Magnetic moments of NaAg2VF6 (P21/c)

The starting structure is that of Na3NiF6 (P21/c), with Ni replaced by V, and the Na on one of its sites replaced by Ag.

VASP relaxed the atoms and the lattice in PBE+U, with PBE PAW potentials (F, Na_pv, V_pv, Ag), a 520 eV cutoff, Gaussian smearing of 0.05 eV, U = 3.25 eV on V d and 5×4×3 k-points along the computed cell's own vectors. r2SCAN was run once at that geometry, with no U, from the same starting spins. The spins are collinear and spin–orbit coupling is left out, so no moment has an orbital part. An atom's moment is the part within a sphere round it, so the atoms' moments needn't add up to the cell's. In a test, such moments on V to Ni lay typically 0.2 to 0.4 μB from measured ordered moments. In a test, a search of spin orders like the one below ended with antiparallel spins for three in four known antiferromagnets, and with parallel ones for seven in eight ferromagnets.

Computing times, on virtual CPUs of a shared Intel Xeon server
Method | k-points | Work | Runs | Total CPU time
PBE+U (VASP) | 5×4×3 | 1 cell of 20 atoms, relaxed | 7 | 7.7 h
r2SCAN (VASP) | 5×4×3 | 1 cell of 20 atoms, fixed geometry | 1 | 3.1 h
A total includes any relaxation, mostly from another method's geometry, and further runs for band edges, spin states, other properties or references, whose cells and meshes can differ.

The PBE+U formation energy is against the pure elements, each relaxed by the same method but with no U on V. It includes the fitted corrections of Wang et al. (2021) that the Materials Project uses: −0.462 eV for each F and −1.700 eV for each V. In a test on known compounds, such values lay typically 0.05 eV per atom from measured enthalpies, and over 0.18 in one case of ten. It doesn't show whether the crystal is stable against other compounds.

Net spin moment of the 20-atom cell: PBE+U gives 4.00 μB, r2SCAN gives 4.00 μB
Formation energy: PBE+U gives −2.402 eV/atom
Volume: PBE+U gives 14.22 Å³ per atom

In PBE+U the state given has parallel spins, and a gap at the computed k-points. Its spins started with sizes of 3 μB on V. The crystal was first relaxed from a start with parallel spins, and one other pattern of signs was then tried at that geometry. The first state is the one given. The other had antiparallel spins that cancel, and lay within 1 meV per atom of V of it, above or below. So small a difference leaves the true order open. The relaxation kept the symmetry of the atoms and their starting spins. Any distortions of under 0.02 Å were then averaged out.

The crystal is monoclinic, P21/c (No. 14), with a = 5.794 Å, b = 5.868 Å, c = 10.144 Å, β = 124.4°. These and the sites are of the conventional cell, and the computed one has 20 atoms.

Element | Site | Position | Spin moment in PBE+U (μB) | Spin moment in r2SCAN (μB)
F | 4e | 0.1137, 0.2213, 0.4433 | 0.00 | 0.00
F | 4e | 0.7633, 0.1786, 0.0430 | 0.00 | 0.00
F | 4e | 0.3258, 0.0458, 0.2313 | 0.01 | 0.02
Na | 2d | 1/2, 0, 1/2 | 0.00 | 0.00
V | 2a | 0, 0, 0 | 1.90 | 1.86
Ag | 4e | 0.2462, 0.4575, 0.2510 | 0.00 | 0.00